Relaxed structures: K

Biaxial strain was applied to pure K in the (110) plane. Positive strain is tensile. The atoms and the rest of the lattice relaxed, so that the only stress is the imposed one.

K (Im-3m), -0.8% biaxial strain in the (110) plane, relaxed in PBEsol (our DFT code):
{"group": "Fmmm", "cell": {"a": 5.176, "b": 7.319, "c": 7.429}, "sites": [["K", "4a", 0, 0, 0]]}

K (Im-3m), -0.8% biaxial strain in the (110) plane, relaxed in PBE+D3(BJ) (VASP):
{"group": "Fmmm", "cell": {"a": 5.122, "b": 7.243, "c": 7.348}, "sites": [["K", "4a", 0, 0, 0]]}

K (Im-3m), -0.8% biaxial strain in the (110) plane, relaxed in r2SCAN (our DFT code):
{"group": "Fmmm", "cell": {"a": 5.307, "b": 7.505, "c": 7.615}, "sites": [["K", "4a", 0, 0, 0]]}

K (Im-3m), -0.8% biaxial strain in the (110) plane, relaxed in PBE (SIESTA):
{"group": "Fmmm", "cell": {"a": 5.002, "b": 7.073, "c": 7.187}, "sites": [["K", "4a", 0, 0, 0]]}

K (Im-3m), -1.6% biaxial strain in the (110) plane, relaxed in PBEsol (our DFT code):
{"group": "Fmmm", "cell": {"a": 5.134, "b": 7.26, "c": 7.477}, "sites": [["K", "4a", 0, 0, 0]]}

K (Im-3m), -1.6% biaxial strain in the (110) plane, relaxed in PBE+D3(BJ) (VASP):
{"group": "Fmmm", "cell": {"a": 5.08, "b": 7.185, "c": 7.394}, "sites": [["K", "4a", 0, 0, 0]]}

K (Im-3m), -1.6% biaxial strain in the (110) plane, relaxed in r2SCAN (our DFT code):
{"group": "Fmmm", "cell": {"a": 5.264, "b": 7.445, "c": 7.665}, "sites": [["K", "4a", 0, 0, 0]]}

K (Im-3m), -1.6% biaxial strain in the (110) plane, relaxed in PBE (SIESTA):
{"group": "Fmmm", "cell": {"a": 4.961, "b": 7.016, "c": 7.243}, "sites": [["K", "4a", 0, 0, 0]]}

K (Im-3m), -2.4% biaxial strain in the (110) plane, relaxed in PBEsol (our DFT code):
{"group": "Fmmm", "cell": {"a": 5.092, "b": 7.201, "c": 7.524}, "sites": [["K", "4a", 0, 0, 0]]}

K (Im-3m), -2.4% biaxial strain in the (110) plane, relaxed in PBE+D3(BJ) (VASP):
{"group": "Fmmm", "cell": {"a": 5.039, "b": 7.126, "c": 7.439}, "sites": [["K", "4a", 0, 0, 0]]}

K (Im-3m), -2.4% biaxial strain in the (110) plane, relaxed in r2SCAN (our DFT code):
{"group": "Fmmm", "cell": {"a": 5.221, "b": 7.384, "c": 7.713}, "sites": [["K", "4a", 0, 0, 0]]}

K (Im-3m), -2.4% biaxial strain in the (110) plane, relaxed in PBE (SIESTA):
{"group": "Fmmm", "cell": {"a": 4.921, "b": 6.959, "c": 7.292}, "sites": [["K", "4a", 0, 0, 0]]}

K (Im-3m), -2.4% biaxial strain in the (110) plane, other dimensions held, relaxed in PBEsol (our DFT code):
{"group": "Fmmm", "cell": {"a": 5.092, "b": 7.201, "c": 7.378}, "sites": [["K", "4a", 0, 0, 0]]}

K (Im-3m), -2.4% biaxial strain in the (110) plane, other dimensions held, relaxed in PBE+D3(BJ) (VASP):
{"group": "Fmmm", "cell": {"a": 5.039, "b": 7.126, "c": 7.302}, "sites": [["K", "4a", 0, 0, 0]]}

K (Im-3m), -2.4% biaxial strain in the (110) plane, other dimensions held, relaxed in r2SCAN (our DFT code):
{"group": "Fmmm", "cell": {"a": 5.221, "b": 7.384, "c": 7.566}, "sites": [["K", "4a", 0, 0, 0]]}

K (Im-3m), -2.4% biaxial strain in the (110) plane, other dimensions held, relaxed in PBE (SIESTA):
{"group": "Fmmm", "cell": {"a": 4.921, "b": 6.959, "c": 7.13}, "sites": [["K", "4a", 0, 0, 0]]}
